Crystal record: Nb3ZrS5Te3 (P3m1)

This crystal was derived from Hf3ZrS5Te3 (P3m1; itself made from HfS2 by substitution) by replacing Hf by Nb.

r2SCAN+D3(BJ): meta-GGA DFT (our DFT code), gave the structure
rVV10: plane-wave DFT (our DFT code), relaxed for itself
BEEF-vdW: plane-wave DFT (VASP), relaxed for itself

Computing times, on virtual CPUs of a shared AMD EPYC server
Method | k-points | One run
r2SCAN+D3(BJ) (our DFT code) | 9×9×1 | 54 s on 1 CPU
rVV10 (our DFT code) | 9×9×1 | 37 s on 1 CPU
BEEF-vdW (VASP) | 9×9×1 | not given
r2SCAN (our DFT code) | 9×9×1 | 46 s on 1 CPU
PBEsol+DMFT (w2dynamics) | 12×12×2 | not given
One run is the wall time to compute the 12-atom cell from scratch, at fixed geometry with those k-points, plus any analysis of its bands, orbitals and charges, which differs between methods. DMFT's k-points and times are for primitive cells, which can have fewer atoms, and one run covers its bands and all the iterations of its loop.

The formation energy's elemental references include the S8 molecule. BEEF-vdW is a GGA with nonlocal correlation for dispersion forces, fitted with surface chemistry in mind. The density of states is a broadened average over interpolated bands, and can be 20% or more from the value at the Fermi level itself.

The crystal is trigonal (P3m1). Its primitive cell in POSCAR format:
Nb3ZrS5Te3
1.0
3.5424 0 0
-1.7712 3.0678 0
0 0 25.0843
S Zr Te Nb
5 1 3 3
Direct
0.3333 0.6667 0.0674
0.6667 0.3333 0.4356
0.3333 0.6667 0.3237
0.3333 0.6667 0.5513
0.3333 0.6667 0.8064
0 0 0.0093
0.6667 0.3333 0.1916
0.6667 0.3333 0.674
0.6667 0.3333 0.9282
0 0 0.2684
0 0 0.4933
0 0 0.7508

Property | r2SCAN+D3(BJ) | rVV10 | BEEF-vdW
Formation energy (eV/atom) | −1.068 | −0.937 | −0.893
Volume per atom (Å³) | 22.72 | 23.44 | 24.25
Bulk modulus (GPa) | n/a | 40 | n/a
Density of states within 0.4 eV of E_F (states/eV per atom) | 0.57 | 0.62 | 0.62
Shear modulus (GPa) | n/a | 23 | n/a
Highest phonon at Γ (cm⁻¹) | 371 | 345 | n/a

It has no band gap in r2SCAN+D3(BJ), and the states at the Fermi level are mainly Nb d. Dynamical mean-field theory (PBEsol+DMFT in w2dynamics; U = 3 eV and J = 0.48 eV on Nb d; a static U of 3 eV on S p and 2 eV on Te p) describes the paramagnet at 600 K. Such results depend on U and J, and some true Mott insulators stay metals. The paramagnet is a Fermi liquid. It has a mass enhancement of 1.1 and no large unscreened d moment.

At 0 K, r2SCAN+D3(BJ) finds no imaginary vibration at the zone centre.